Relaxed structures: In2TeSe

Biaxial strain was applied to a sheet of In2TeSe in its plane. Positive strain is tensile. Only the atoms relaxed in the strained cells.

A sheet of In2TeSe, relaxed in r2SCAN:
4
Lattice="4.1898 0 0 -2.0949 3.6285 0 0 0 18.4648" pbc="T T F"
Se 0 0 6.525
In 0 2.419 7.703
In 0 2.419 10.496
Te 0 0 11.945

A sheet of In2TeSe, +0.75% biaxial strain in its plane, relaxed in r2SCAN:
4
Lattice="4.2213 0 0 -2.1106 3.6557 0 0 0 18.4648" pbc="T T F"
Se 0 0 6.542
In 0 2.437 7.702
In 0 2.437 10.497
Te 0 0 11.929

A sheet of In2TeSe, +1.5% biaxial strain in its plane, relaxed in r2SCAN:
4
Lattice="4.2527 0 0 -2.1264 3.683 0 0 0 18.4648" pbc="T T F"
Se 0 0 6.559
In 0 2.455 7.7
In 0 2.455 10.498
Te 0 0 11.913

A sheet of In2TeSe, +2.25% biaxial strain in its plane, relaxed in r2SCAN:
4
Lattice="4.2841 0 0 -2.1421 3.7102 0 0 0 18.4648" pbc="T T F"
Se 0 0 6.576
In 0 2.473 7.699
In 0 2.473 10.498
Te 0 0 11.896
